AuSbTe2 (Amm2)

The starting structure is a calculated one from the Alexandria database (agm003171498).

Method
We optimised the atoms and lattice with plane-wave r2SCAN in VASP, keeping the symmetry. We then ran RPA@r2SCAN (VASP) on the result. For comparison we relaxed it with PBEsol (VASP) and the machine-learned potential PET-MAD-S 1.6.

Computing times, on virtual CPUs of a shared Intel Xeon server
Method | k-points | One run
r2SCAN (VASP) | 10×8×8 | not given
r2SCAN (GPAW) | 10×8×8 | 97 s on 8 CPUs
PBEsol (VASP) | 10×8×8 | not given
r2SCAN+rVV10 (VASP) | 10×8×8 | not given
mBEEF (VASP) | 10×8×8 | not given
HSE06 (VASP) | 8×6×6 | not given
RPA@r2SCAN (VASP) | n/a | not given
PET-MAD-S 1.6 | n/a | under 1 s on 1 CPU
One run is the wall time to compute the 4-atom cell from scratch, at fixed geometry with those k-points, plus any analysis of its bands, orbitals and charges, which differs between methods. HSE06 (VASP) takes its exact exchange from every second k-point along each axis. The RPA's time for a cell covers about twenty starts of its program, on the primitive cell and several k-meshes, which count as one run.

A machine-learned potential finds that this structure, once disturbed, distorts and gains at least 8 meV per atom. The RPA's numerical error is about 5 meV per atom in a crystal with a clear gap and 15 in one without, or at times three times that, so it doesn't resolve smaller differences. The Fermi velocity is from interpolated bands, which at times puts it 10 to 20% too low. The density of states is a broadened average over interpolated bands, and can be 20% or more from the value at the Fermi level itself.

Structure
{"space_group": "Amm2 (No. 38)", "abc_angstrom": [4.198, 5.92, 8.711], "angles": [90, 90, 90], "sites": [["Sb", "2b", 0.5, 0, 0.7846], ["Te", "2a", 0, 0, 0.515], ["Te", "2b", 0.5, 0, 0.214], ["Au", "2a", 0, 0, 0.9994]]}

Properties
Property | r2SCAN | PBEsol | RPA@r2SCAN | PET-MAD-S 1.6
Formation energy (eV/atom) | −0.048 | −0.083 | −0.009 | −0.053
Volume per atom (Å³) | 27.06 | 26.16 | n/a | 27.13
Bulk modulus (GPa) | n/a | n/a | n/a | 60
Density of states at E_F (states/eV per atom) | 0.38 | 0.40 | n/a | n/a
Mean Fermi velocity (10⁵ m/s) | 8.8 | 9.0 | n/a | n/a

It has no band gap in r2SCAN. It has none in HSE06 either.

Stability
At 0 K, PET-MAD-S 1.6 finds it unstable, with imaginary vibration in a supercell of 64 atoms (down to 64i cm⁻¹).